La5YIn2N2 (I4/mmm)

La5YIn2N2 was modelled from Sc3InN (Pm-3m) by replacing 83.3% of the Sc by La in an ordered pattern, then replacing Sc by Y.

The DFT code relaxed the cell in r2SCAN, with the DFT code's soft PAW datasets, plane waves to 500 eV, Gaussian smearing of 0.1 eV. A copy was also relaxed with the hybrid HSE06, PBEsol and the machine-learned potential SevenNet-0.

Computing times, on virtual CPUs of a shared AMD EPYC server
Method | k-points | One run
r2SCAN | 6×6×6 | 68 s on 1 CPU
PBEsol | 6×6×6 | 43 s on 1 CPU
r2SCAN+SOC | 6×6×6 | 1.8 min on 2 CPUs
HSE06 | 6×6×6 | 49 s on 8 CPUs
HISS | 6×6×6 | 57 s on 8 CPUs
SevenNet-0 | n/a | under 1 s on 1 CPU
One run is the wall time to compute the 10-atom cell from scratch, at fixed geometry with those k-points, plus any analysis of its bands, orbitals and charges, which differs between methods.

HSE06 tends to make a metal's bands too wide and its moments too large, so a GGA is often nearer to measurement. The density of states is a broadened average over interpolated bands, and can be 20% or more from the value at the Fermi level itself.

Tetragonal, I4/mmm (No. 139), with a = 7.250 Å, c = 10.031 Å
N 4e (0, 0, 0.2635)
La 8f (1/4, 1/4, 1/4), 2a (0, 0, 0)
Y 2b (0, 0, 1/2)
In 4c (0, 1/2, 0)

At 0 K, r2SCAN finds no imaginary vibration at the zone centre, though SevenNet-0 finds a vibration that is very soft or unstable.

Formation energy (eV/atom): r2SCAN gives −1.055, HSE06 gives −0.995, PBEsol gives −0.944, SevenNet-0 gives −0.931
Volume per atom (Å³): r2SCAN gives 26.36, HSE06 gives 26.26, PBEsol gives 25.28, SevenNet-0 gives 26.35
Bulk modulus (GPa): HSE06 gives 74, PBEsol gives 74, SevenNet-0 gives 71
Density of states at E_F (states/eV per atom): r2SCAN gives 0.46, HSE06 gives 0.38, PBEsol gives 0.54
Shear modulus (GPa): HSE06 gives 50, PBEsol gives 47, SevenNet-0 gives 23
Debye temperature from elasticity (K): HSE06 gives 306, PBEsol gives 296, SevenNet-0 gives 212
Highest phonon at Γ (cm⁻¹): r2SCAN gives 366, HSE06 gives 373, PBEsol gives 374, SevenNet-0 gives 393

It has no band gap in r2SCAN, and the states at the Fermi level are mainly La d. It has none in HSE06 or HISS either.